Relaxed structures: Ga6AsSb5

In Ga6AsSb5, every As atom was replaced by N or P. Each began in the structure of Ga6AsSb5, and the atoms and the lattice relaxed within its symmetry.

Ga6AsSb5 (Cm), relaxed in PBE+D3 (CP2K):
{"group": "Cm", "cell": {"a": 16.071, "b": 4.316, "c": 10.308, "beta": 105.98}, "sites": [["As", "2a", 0.3195, 0.5, 0.5126], ["Ga", "2a", 0.0532, 0.5, 0.1156], ["Ga", "2a", 0.1111, 0.5, 0.7228], ["Ga", "2a", 0.2303, 0, 0.4495], ["Ga", "2a", 0.2777, 0, 0.0525], ["Ga", "2a", 0.3859, 0.5, 0.7621], ["Ga", "2a", 0.4404, 0.5, 0.3986], ["Sb", "2a", 0.0998, 0, 0.569], ["Sb", "2a", 0.1542, 0, 0.182], ["Sb", "2a", 0.2659, 0.5, 0.8986], ["Sb", "2a", 0.428, 0, 0.2421], ["Sb", "2a", 0.4843, 0, 0.8441]]}

Ga6NSb5 (Cm), unstable to distortion according to a learned potential, relaxed in r2SCAN (our DFT code):
{"group": "Cm", "cell": {"a": 15.52, "b": 4.165, "c": 9.833, "beta": 106.4}, "sites": [["Ga", "2a", 0.0514, 0.5, 0.1272], ["Ga", "2a", 0.1086, 0.5, 0.7181], ["Ga", "2a", 0.258, 0, 0.4704], ["Ga", "2a", 0.2749, 0, 0.0437], ["Ga", "2a", 0.3799, 0.5, 0.7252], ["Ga", "2a", 0.4195, 0.5, 0.4175], ["N", "2a", 0.3263, 0.5, 0.5191], ["Sb", "2a", 0.1016, 0, 0.5569], ["Sb", "2a", 0.1595, 0, 0.1927], ["Sb", "2a", 0.2685, 0.5, 0.8853], ["Sb", "2a", 0.4212, 0, 0.2538], ["Sb", "2a", 0.4808, 0, 0.8397]]}

Ga6NSb5 (Cm), unstable to distortion according to a learned potential, relaxed in PBEsol (our DFT code):
{"group": "Cm", "cell": {"a": 15.477, "b": 4.142, "c": 9.773, "beta": 106.7}, "sites": [["Ga", "2a", 0.052, 0.5, 0.1308], ["Ga", "2a", 0.1051, 0.5, 0.7132], ["Ga", "2a", 0.2652, 0, 0.4753], ["Ga", "2a", 0.2715, 0, 0.0414], ["Ga", "2a", 0.3806, 0.5, 0.7267], ["Ga", "2a", 0.4194, 0.5, 0.4181], ["N", "2a", 0.3264, 0.5, 0.5195], ["Sb", "2a", 0.1019, 0, 0.5497], ["Sb", "2a", 0.1604, 0, 0.1978], ["Sb", "2a", 0.2667, 0.5, 0.8815], ["Sb", "2a", 0.4199, 0, 0.2527], ["Sb", "2a", 0.4813, 0, 0.843]]}

Ga6NSb5 (Cm), unstable to distortion according to a learned potential, relaxed in PBE+D3 (CP2K):
{"group": "Cm", "cell": {"a": 15.702, "b": 4.208, "c": 9.895, "beta": 106.61}, "sites": [["Ga", "2a", 0.0519, 0.5, 0.1288], ["Ga", "2a", 0.1073, 0.5, 0.7145], ["Ga", "2a", 0.263, 0, 0.4765], ["Ga", "2a", 0.2708, 0, 0.0417], ["Ga", "2a", 0.3813, 0.5, 0.7267], ["Ga", "2a", 0.4186, 0.5, 0.4167], ["N", "2a", 0.3263, 0.5, 0.5197], ["Sb", "2a", 0.1017, 0, 0.5514], ["Sb", "2a", 0.1597, 0, 0.1979], ["Sb", "2a", 0.2679, 0.5, 0.8831], ["Sb", "2a", 0.4198, 0, 0.2521], ["Sb", "2a", 0.4818, 0, 0.8406]]}

Ga6PSb5 (Cm), relaxed in PBEsol (our DFT code):
{"group": "Cm", "cell": {"a": 15.751, "b": 4.23, "c": 10.103, "beta": 105.93}, "sites": [["Ga", "2a", 0.0528, 0.5, 0.1168], ["Ga", "2a", 0.1115, 0.5, 0.7225], ["Ga", "2a", 0.2349, 0, 0.4526], ["Ga", "2a", 0.2776, 0, 0.0512], ["Ga", "2a", 0.3853, 0.5, 0.7562], ["Ga", "2a", 0.4363, 0.5, 0.4015], ["P", "2a", 0.3196, 0.5, 0.5139], ["Sb", "2a", 0.0997, 0, 0.5669], ["Sb", "2a", 0.1551, 0, 0.1837], ["Sb", "2a", 0.2668, 0.5, 0.8968], ["Sb", "2a", 0.4267, 0, 0.2441], ["Sb", "2a", 0.484, 0, 0.8436]]}

Ga6PSb5 (Cm), relaxed in PBE+D3 (CP2K):
{"group": "Cm", "cell": {"a": 15.968, "b": 4.287, "c": 10.239, "beta": 105.97}, "sites": [["Ga", "2a", 0.053, 0.5, 0.1167], ["Ga", "2a", 0.1113, 0.5, 0.7223], ["Ga", "2a", 0.2348, 0, 0.4548], ["Ga", "2a", 0.2772, 0, 0.0507], ["Ga", "2a", 0.3854, 0.5, 0.7559], ["Ga", "2a", 0.4363, 0.5, 0.4004], ["P", "2a", 0.3201, 0.5, 0.5142], ["Sb", "2a", 0.0994, 0, 0.5673], ["Sb", "2a", 0.1555, 0, 0.1849], ["Sb", "2a", 0.2666, 0.5, 0.8963], ["Sb", "2a", 0.4266, 0, 0.2432], ["Sb", "2a", 0.484, 0, 0.8432]]}
